Relaxed structures: Hf3Zr3O2

In Hf3Zr3O2, a fraction x of the Zr atoms was replaced by Sn. Every composition used one cell of 8 atoms with 3 of these sites, and the atoms and the lattice relaxed.

Hf3Zr3O2 (P321), relaxed in PBEsol (VASP):
{"group": "P321", "cell": {"a": 5.545, "c": 5.119}, "sites": [["Hf", "3f", 0, 0.3377, 0.5], ["O", "2d", "1/3", "2/3", 0.7418], ["Zr", "3e", 0, 0.6617, 0]]}
